Relaxed structures: Ti5Se4

In Ti5Se4, one Ti atom in 15 (7-fold site) was replaced by Nb or Cd. All runs used one cell of 27 atoms, in which the atoms and the lattice relaxed.

Nb substituting for Ti (7-fold site) in Ti5Se4 (I4/m), 1 in 15, relaxed in r2SCAN:
27
Lattice="4.8343 -4.8842 5.2364 -4.8343 4.8842 5.2364 -4.8116 -4.8615 -5.2364" pbc="T T T"
Ti -4.807 -4.857 -1.745
Se -2.169 -4.344 -1.745
Se -5.367 -2.224 -1.745
Se -0.544 -7.131 0.002
Ti -2.929 -6.105 -0.002
Ti -3.538 -2.972 -0.028
Se -2.685 -0.524 0.022
Ti -0.008 -0.007 -0.001
Se -2.187 -4.3 1.745
Se -5.379 -2.247 1.743
Ti -1.245 -1.873 1.696
Ti -7.763 -1.221 1.747
Ti 1.297 -7.856 1.773
Ti -1.871 1.246 1.76
Ti -2.925 -6.115 3.491
Ti 2.935 -3.646 3.491
Ti -3.575 -2.986 3.491
Se 0.554 -2.615 3.491
Se -2.608 -0.583 3.491
Nb -6.081 3.04 3.491
Se -2.187 -4.3 5.236
Ti -1.871 1.246 5.222
Se -4.247 2.232 5.244
Ti -1.245 -1.873 5.286
Se 0.587 -2.653 6.974
Se -2.685 -0.524 6.96
Ti -0.008 -0.007 6.982

Nb substituting for Ti (7-fold site) in Ti5Se4 (I4/m), 1 in 15, relaxed in PBEsol:
27
Lattice="4.7966 -4.8272 5.1382 -4.7966 4.8272 5.1382 -4.7776 -4.8082 -5.1382" pbc="T T T"
Ti -4.776 -4.806 -1.713
Se -2.147 -4.303 -1.713
Se -5.313 -2.176 -1.713
Se -0.525 -7.022 0
Ti -2.908 -6.052 -0.001
Ti -3.518 -2.939 -0.019
Se -2.675 -0.511 0.022
Ti -0.006 -0.004 0.002
Ti 1.278 -7.767 1.732
Se -2.155 -4.268 1.713
Se -5.321 -2.195 1.712
Ti -1.239 -1.857 1.678
Ti -7.704 -1.225 1.714
Ti -1.858 1.246 1.723
Ti -2.906 -6.057 3.425
Ti 2.916 -3.588 3.425
Ti -3.54 -2.946 3.425
Se 0.534 -2.613 3.425
Se -2.608 -0.554 3.425
Nb -6.036 2.995 3.425
Se -2.155 -4.268 5.138
Ti -1.858 1.246 5.128
Se -4.232 2.179 5.148
Ti -1.239 -1.857 5.173
Se 0.565 -2.648 6.841
Se -2.675 -0.511 6.829
Ti -0.006 -0.004 6.849

Cd substituting for Ti (7-fold site) in Ti5Se4 (I4/m), 1 in 15, relaxed in r2SCAN:
27
Lattice="4.887 -4.8397 5.3564 -4.887 4.8397 5.3564 -4.8644 -4.8175 -5.3564" pbc="T T T"
Se -2.296 -4.28 -1.785
Se -5.463 -2.195 -1.785
Ti -2.918 -6.049 -0.058
Se -0.552 -7.048 -0.022
Ti -3.703 -2.955 0.031
Se -2.689 -0.528 0.134
Ti 0.001 -0.005 0.071
Ti 1.184 -7.794 1.755
Se -2.251 -4.249 1.788
Se -5.439 -2.209 1.808
Ti -7.805 -1.209 1.844
Ti -1.87 1.263 1.782
Ti -1.223 -1.875 1.877
Ti -3.028 -6.08 3.571
Ti 3.017 -3.641 3.571
Ti -3.637 -2.978 3.571
Se 0.606 -2.642 3.571
Se -2.636 -0.557 3.571
Ti -0.014 -0.013 3.571
Cd -6.072 3.016 3.571
Ti -1.223 -1.875 5.265
Se -2.251 -4.249 5.353
Ti -1.87 1.263 5.359
Se -4.22 2.226 5.503
Se 0.667 -2.614 6.995
Se -2.689 -0.528 7.008
Ti 0.001 -0.005 7.07

Cd substituting for Ti (7-fold site) in Ti5Se4 (I4/m), 1 in 15, relaxed in PBEsol:
27
Lattice="4.8065 -4.8297 5.2474 -4.8065 4.8297 5.2474 -4.7754 -4.7985 -5.2474" pbc="T T T"
Se -2.204 -4.332 -1.749
Se -5.326 -2.168 -1.749
Se -0.506 -7.03 -0.01
Ti -2.858 -6.038 -0.031
Ti -3.568 -2.938 -0.002
Se -2.698 -0.472 0.14
Ti -0.004 -0.009 0.058
Ti 1.238 -7.767 1.752
Se -2.175 -4.257 1.753
Se -5.313 -2.201 1.759
Ti -1.227 -1.864 1.823
Ti -7.665 -1.209 1.78
Ti -1.846 1.265 1.763
Ti -2.959 -6.068 3.498
Ti 2.958 -3.624 3.498
Ti -3.543 -2.967 3.498
Se 0.577 -2.635 3.498
Se -2.618 -0.537 3.498
Ti -0.006 -0.007 3.498
Cd -6.05 3.017 3.498
Se -2.175 -4.257 5.244
Ti -1.227 -1.864 5.173
Ti -1.846 1.265 5.233
Se -4.184 2.212 5.378
Se 0.623 -2.618 6.866
Se -2.698 -0.472 6.857
Ti -0.004 -0.009 6.939
